Relaxed structures: CdSn2Te3

In CdSn2Te3, every Te atom was replaced by S or Se. Each began in the structure of CdSn2Te3, and the atoms and the lattice relaxed within its symmetry.

CdSn2Te3 (I4/mmm), relaxed in r2SCAN (VASP):
{"group": "I4/mmm", "cell": {"a": 4.441, "c": 18.764}, "sites": [["Cd", "2a", 0, 0, 0], ["Sn", "4e", 0, 0, 0.3349], ["Te", "2b", 0, 0, 0.5], ["Te", "4e", 0, 0, 0.1636]]}

CdSn2Te3 (I4/mmm), relaxed in PBEsol (VASP):
{"group": "I4/mmm", "cell": {"a": 4.38, "c": 18.544}, "sites": [["Cd", "2a", 0, 0, 0], ["Sn", "4e", 0, 0, 0.3342], ["Te", "2b", 0, 0, 0.5], ["Te", "4e", 0, 0, 0.1641]]}

CdSn2S3 (I4/mmm), unstable to distortion according to a learned potential, relaxed in PBEsol (VASP):
{"group": "I4/mmm", "cell": {"a": 4.019, "c": 16.794}, "sites": [["Cd", "2a", 0, 0, 0], ["S", "2b", 0, 0, 0.5], ["S", "4e", 0, 0, 0.157], ["Sn", "4e", 0, 0, 0.3387]]}

CdSn2Se3 (I4/mmm), relaxed in PBEsol (VASP):
{"group": "I4/mmm", "cell": {"a": 4.156, "c": 17.44}, "sites": [["Cd", "2a", 0, 0, 0], ["Se", "2b", 0, 0, 0.5], ["Se", "4e", 0, 0, 0.1609], ["Sn", "4e", 0, 0, 0.3365]]}
